Computed properties of C10H7F2NO3S (P-1)

This crystal was modelled from C10H7Br2NO3S (P-1) by replacing Br by F.

VASP relaxed the cell in HSE06+D3, with PBE PAW potentials (H, C, N, O, F, S), a 520 eV cutoff, Gaussian smearing of 0.02 eV, 25% exact exchange screened at 0.2 1/Å, and energies, forces and stresses corrected to twice the k-points along each axis by r2SCAN's change. A copy was also relaxed with r2SCAN+D3(BJ) (our DFT code).

Computing times, on virtual CPUs of a shared Intel Xeon server
Method | k-points | One run
HSE06+D3 (VASP) | 4×2×1 | not given
r2SCAN+D3(BJ) (our DFT code) | 5×3×1 | 2.1 min on 1 CPU
DD-RSH-CAM (our DFT code) | 3×2×1 | 1.8 min on 2 CPUs
One run is the wall time to compute the 48-atom cell from scratch, at fixed geometry with those k-points, plus any analysis of its bands, orbitals and charges, which differs between methods. One run of DD-RSH-CAM (our DFT code) leaves out the run for its permittivity. Semilocal runs correct the energies, forces and stresses of HSE06+D3 (VASP) for a coarse k-mesh, and a single run's time leaves them out.

An atom moved by 0.8 Å as the cell relaxed, so its bonds may not be those that it was built with. The formation energy's elemental references include diamond-cubic C and the S8 molecule. HSE06+D3 (VASP): In tests on layered crystals, this functional mostly had a layer's own lattice within 1%, but put the layers 2 to 3% too far apart. The HSE06+D3 k-mesh is coarse, which can put its gap about 0.05 eV off.

Property | HSE06+D3 | r2SCAN+D3(BJ)
Band gap (eV) | 4.06 | 3.09
Formation energy (eV/atom) | n/a | −0.412
Volume per atom (Å³) | 11.36 | 10.94
Harmonic-mean electron mass (m_e) | n/a | 3.186

In HSE06+D3 the gap is indirect; the conduction edge is mainly C p and O p. The hybrid DD-RSH-CAM in our DFT code disagrees on the band gap, giving 6.13 eV. The machine-learned potential SevenNet-0+D3(BJ) has no result, as it relaxes the crystal to another structure.

The crystal is triclinic, P-1 (No. 2), with a = 4.559 Å, b = 7.291 Å, c = 17.597 Å, α = 100.4°, β = 90.4°, γ = 108.1°. Its sites are H 2i (0.677, 0.288, 0.0218), 2i (0.183, 0.905, 0.0171), 2i (0.053, 0.340, 0.9898), 2i (0.060, 0.387, 0.1356), 2i (0.227, 0.210, 0.0957), 2i (0.277, 0.057, 0.8988), 2i (0.560, 0.118, 0.1442); C 2i (0.882, 0.241, 0.0193), 2i (0.007, 0.241, 0.0996), 2i (0.781, 0.090, 0.1375), 2i (0.899, 0.078, 0.2154), 2i (0.261, 0.025, 0.6587), 2i (0.527, 0.176, 0.6372), 2i (0.269, 0.729, 0.2963), 2i (0.400, 0.812, 0.2297), 2i (0.631, 0.249, 0.5735), 2i (0.017, 0.587, 0.3115); N 2i (0.314, 0.042, 0.7406); O 2i (0.160, 0.165, 0.2429), 2i (0.295, 0.766, 0.1634), 2i (0.953, 0.091, 0.3823); S 2i (0.021, 0.565, 0.4072); F 2i (0.496, 0.200, 0.5029), 2i (0.222, 0.526, 0.7360).